Relaxed structures: TlPdF3

In TlPdF3, every Pd atom was replaced by Ni, Cu or Pt. Each began in the structure of TlPdF3, and the atoms and the lattice relaxed within its symmetry.

TlPdF3 (Pm-3m), relaxed in r2SCAN (our DFT code):
{"group": "Pm-3m", "cell": {"a": 4.273}, "sites": [["F", "3c", 0, 0.5, 0.5], ["Pd", "1b", 0.5, 0.5, 0.5], ["Tl", "1a", 0, 0, 0]]}

TlPdF3 (Pm-3m), relaxed in PBEsol (our DFT code):
{"group": "Pm-3m", "cell": {"a": 4.253}, "sites": [["F", "3c", 0, 0.5, 0.5], ["Pd", "1b", 0.5, 0.5, 0.5], ["Tl", "1a", 0, 0, 0]]}

TlPdF3 (Pm-3m), relaxed in BLYP (VASP):
{"group": "Pm-3m", "cell": {"a": 4.403}, "sites": [["F", "3c", 0, 0.5, 0.5], ["Pd", "1b", 0.5, 0.5, 0.5], ["Tl", "1a", 0, 0, 0]]}

TlPdF3 (Pm-3m), relaxed in TM (VASP):
{"group": "Pm-3m", "cell": {"a": 4.263}, "sites": [["F", "3c", 0, 0.5, 0.5], ["Pd", "1b", 0.5, 0.5, 0.5], ["Tl", "1a", 0, 0, 0]]}

TlPdF3 (Pm-3m), relaxed in r2SCAN+rVV10 (our DFT code):
{"group": "Pm-3m", "cell": {"a": 4.249}, "sites": [["F", "3c", 0, 0.5, 0.5], ["Pd", "1b", 0.5, 0.5, 0.5], ["Tl", "1a", 0, 0, 0]]}

TlPdF3 (Pm-3m), relaxed in HSE06 (our DFT code):
{"group": "Pm-3m", "cell": {"a": 4.297}, "sites": [["F", "3c", 0, 0.5, 0.5], ["Pd", "1b", 0.5, 0.5, 0.5], ["Tl", "1a", 0, 0, 0]]}

TlNiF3 (Pm-3m), spin-polarized, not the ground state, relaxed in r2SCAN (our DFT code):
{"group": "Pm-3m", "cell": {"a": 4.088}, "sites": [["F", "3c", 0, 0.5, 0.5], ["Ni", "1b", 0.5, 0.5, 0.5], ["Tl", "1a", 0, 0, 0]]}

TlNiF3 (Pm-3m), spin-polarized, not the ground state, relaxed in PBEsol (our DFT code):
{"group": "Pm-3m", "cell": {"a": 4.071}, "sites": [["F", "3c", 0, 0.5, 0.5], ["Ni", "1b", 0.5, 0.5, 0.5], ["Tl", "1a", 0, 0, 0]]}

TlNiF3 (Pm-3m), spin-polarized, not the ground state, relaxed in TM (VASP):
{"group": "Pm-3m", "cell": {"a": 4.075}, "sites": [["F", "3c", 0, 0.5, 0.5], ["Ni", "1b", 0.5, 0.5, 0.5], ["Tl", "1a", 0, 0, 0]]}

TlNiF3 (Pm-3m), spin-polarized, not the ground state, relaxed in r2SCAN+rVV10 (our DFT code):
{"group": "Pm-3m", "cell": {"a": 4.065}, "sites": [["F", "3c", 0, 0.5, 0.5], ["Ni", "1b", 0.5, 0.5, 0.5], ["Tl", "1a", 0, 0, 0]]}

TlNiF3 (Pm-3m), spin-polarized, not the ground state, relaxed in HSE06 (our DFT code):
{"group": "Pm-3m", "cell": {"a": 4.124}, "sites": [["F", "3c", 0, 0.5, 0.5], ["Ni", "1b", 0.5, 0.5, 0.5], ["Tl", "1a", 0, 0, 0]]}

TlCuF3 (Pm-3m), spin-polarized, unstable to distortion according to a learned potential, relaxed in r2SCAN (our DFT code):
{"group": "Pm-3m", "cell": {"a": 4.089}, "sites": [["Cu", "1b", 0.5, 0.5, 0.5], ["F", "3c", 0, 0.5, 0.5], ["Tl", "1a", 0, 0, 0]]}

TlCuF3 (Pm-3m), spin-polarized, unstable to distortion according to a learned potential, relaxed in PBEsol (our DFT code) (doubtful):
{"group": "Pm-3m", "cell": {"a": 4.069}, "sites": [["Cu", "1b", 0.5, 0.5, 0.5], ["F", "3c", 0, 0.5, 0.5], ["Tl", "1a", 0, 0, 0]]}

TlCuF3 (Pm-3m), spin-polarized, unstable to distortion according to a learned potential, relaxed in TM (VASP):
{"group": "Pm-3m", "cell": {"a": 4.08}, "sites": [["Cu", "1b", 0.5, 0.5, 0.5], ["F", "3c", 0, 0.5, 0.5], ["Tl", "1a", 0, 0, 0]]}

TlCuF3 (Pm-3m), spin-polarized, unstable to distortion according to a learned potential, relaxed in r2SCAN+rVV10 (our DFT code):
{"group": "Pm-3m", "cell": {"a": 4.066}, "sites": [["Cu", "1b", 0.5, 0.5, 0.5], ["F", "3c", 0, 0.5, 0.5], ["Tl", "1a", 0, 0, 0]]}

TlPtF3 (Pm-3m), unstable to distortion according to a learned potential, relaxed in PBEsol (our DFT code):
{"group": "Pm-3m", "cell": {"a": 4.315}, "sites": [["F", "3c", 0, 0.5, 0.5], ["Pt", "1b", 0.5, 0.5, 0.5], ["Tl", "1a", 0, 0, 0]]}

TlPtF3 (Pm-3m), unstable to distortion according to a learned potential, relaxed in BLYP (VASP):
{"group": "Pm-3m", "cell": {"a": 4.471}, "sites": [["F", "3c", 0, 0.5, 0.5], ["Pt", "1b", 0.5, 0.5, 0.5], ["Tl", "1a", 0, 0, 0]]}

TlPtF3 (Pm-3m), unstable to distortion according to a learned potential, relaxed in TM (VASP):
{"group": "Pm-3m", "cell": {"a": 4.324}, "sites": [["F", "3c", 0, 0.5, 0.5], ["Pt", "1b", 0.5, 0.5, 0.5], ["Tl", "1a", 0, 0, 0]]}

TlPtF3 (Pm-3m), unstable to distortion according to a learned potential, relaxed in r2SCAN+rVV10 (our DFT code):
{"group": "Pm-3m", "cell": {"a": 4.312}, "sites": [["F", "3c", 0, 0.5, 0.5], ["Pt", "1b", 0.5, 0.5, 0.5], ["Tl", "1a", 0, 0, 0]]}

TlPtF3 (Pm-3m), unstable to distortion according to a learned potential, relaxed in HSE06 (our DFT code):
{"group": "Pm-3m", "cell": {"a": 4.355}, "sites": [["F", "3c", 0, 0.5, 0.5], ["Pt", "1b", 0.5, 0.5, 0.5], ["Tl", "1a", 0, 0, 0]]}

TlNiF3 (Pm-3m), held on the lattice of TlPdF3, spin-polarized, relaxed in r2SCAN (our DFT code):
{"group": "Pm-3m", "cell": {"a": 4.273}, "sites": [["F", "3c", 0, 0.5, 0.5], ["Ni", "1b", 0.5, 0.5, 0.5], ["Tl", "1a", 0, 0, 0]]}

TlNiF3 (Pm-3m), held on the lattice of TlPdF3, spin-polarized, relaxed in PBEsol (our DFT code):
{"group": "Pm-3m", "cell": {"a": 4.253}, "sites": [["F", "3c", 0, 0.5, 0.5], ["Ni", "1b", 0.5, 0.5, 0.5], ["Tl", "1a", 0, 0, 0]]}

TlNiF3 (Pm-3m), held on the lattice of TlPdF3, spin-polarized, relaxed in TM (VASP):
{"group": "Pm-3m", "cell": {"a": 4.263}, "sites": [["F", "3c", 0, 0.5, 0.5], ["Ni", "1b", 0.5, 0.5, 0.5], ["Tl", "1a", 0, 0, 0]]}

TlNiF3 (Pm-3m), held on the lattice of TlPdF3, spin-polarized, relaxed in r2SCAN+rVV10 (our DFT code):
{"group": "Pm-3m", "cell": {"a": 4.249}, "sites": [["F", "3c", 0, 0.5, 0.5], ["Ni", "1b", 0.5, 0.5, 0.5], ["Tl", "1a", 0, 0, 0]]}

TlNiF3 (Pm-3m), held on the lattice of TlPdF3, spin-polarized, relaxed in HSE06 (our DFT code):
{"group": "Pm-3m", "cell": {"a": 4.297}, "sites": [["F", "3c", 0, 0.5, 0.5], ["Ni", "1b", 0.5, 0.5, 0.5], ["Tl", "1a", 0, 0, 0]]}
